Relaxed structures: ZrPb3S8

In a sheet of ZrPb3S8, every Pb atom was replaced by Ti or Hf. Each began in the structure of ZrPb3S8, and the atoms and the in-plane lattice relaxed within its symmetry.

A sheet of ZrHf3S8, held on the lattice of ZrPb3S8, relaxed in PBE (GPAW):
12
Lattice="0 3.7838 0 -13.328 0 0 0 0 16.082" pbc="T T F"
S -11.17 0 6.666
S -4.534 0 6.671
S -7.849 1.892 6.672
S -1.163 1.892 6.663
Hf -6.738 0 8.048
Hf -0.055 0 8.034
Hf -10.061 1.892 8.041
Zr -3.397 1.892 8.041
S -8.951 0 9.416
S -2.259 0 9.411
S -12.273 1.892 9.41
S -5.63 1.892 9.419
